Computed properties of KNaThCl6 (Cm)

KNaThCl6 was built from K2PuCl6 (C2/m) by replacing 50% of the K by Na in an ordered pattern, then replacing Pu by Th.

We optimised the atoms and lattice with plane-wave PBEsol in VASP, keeping the symmetry. We then ran the hybrid HSE06 (VASP) and r2SCAN (VASP) on the result. For comparison we relaxed it with the machine-learned potential MACE-MPA-0.

Computing times, on virtual CPUs of a shared Intel Xeon server
Method | k-points | One run
PBEsol (VASP) | 5×5×5 | 1.8 min on 4 CPUs
r2SCAN (VASP) | 5×5×5 | 9.1 min on 2 CPUs
MGGAC (VASP) | 5×5×5 | 5.6 min on 2 CPUs
N12-SX (VASP) | 2×2×2 | 1.9 min on 8 CPUs
HSE06 (VASP) | 2×2×2 | 1.9 min on 8 CPUs
MACE-MPA-0 | n/a | under 1 s on 1 CPU
One run is the wall time to compute the 9-atom cell from scratch, at fixed geometry with those k-points, plus any analysis of its bands, orbitals and charges, which differs between methods. Semilocal runs correct the energies, forces and stresses of N12-SX (VASP) and HSE06 (VASP) for a coarse k-mesh, and a single run's time leaves them out.

Spin-orbit coupling is left out of the properties listed below, though the crystal holds Th. The HSE06 k-mesh is coarse, which can put its gap about 0.1 eV off.

data_KNaThCl6
_symmetry_space_group_name_H-M 'Cm'
_symmetry_Int_Tables_number 8
_cell_length_a 12.494
_cell_length_b 7.569
_cell_length_c 7.184
_cell_angle_alpha 90
_cell_angle_beta 120.99
_cell_angle_gamma 90
loop_
_atom_site_label
_atom_site_fract_x
_atom_site_fract_y
_atom_site_fract_z
Cl1 0.7756 0 0.9604
Cl2 0.2343 0 0.0948
Cl3 0.4258 0.2682 0.6718
Cl4 0.0709 0.2566 0.2954
Na1 0.7542 0 0.3277
K1 0.2427 0 0.6845
Th1 0.9997 0 0.9982

K has 5 Cl at 3.00 to 3.16 Å; Na has 5 Cl at 2.79 to 2.89 Å; Th has 6 Cl at 2.64 to 2.68 Å.

Method | Band gap (eV) | Formation energy (eV/atom) | Volume per atom (Å³) | Harmonic-mean hole mass (m_e)
PBEsol | 4.86 | −2.065 | 32.36 | 4.04
HSE06 | 6.53 | n/a | n/a | 3.94
MACE-MPA-0 | n/a | −2.188 | 38.76 | n/a
r2SCAN | 5.30 | n/a | n/a | 4.07

In PBEsol the gap is nearly direct; the valence edge is mainly Cl p; the conduction edge is mainly Th f. The Bethe-Salpeter method HSE06+BSE in the program VASP has no result, as it failed a test of convergence.

At 0 K, MACE-MPA-0 finds almost no stiffness against one strain.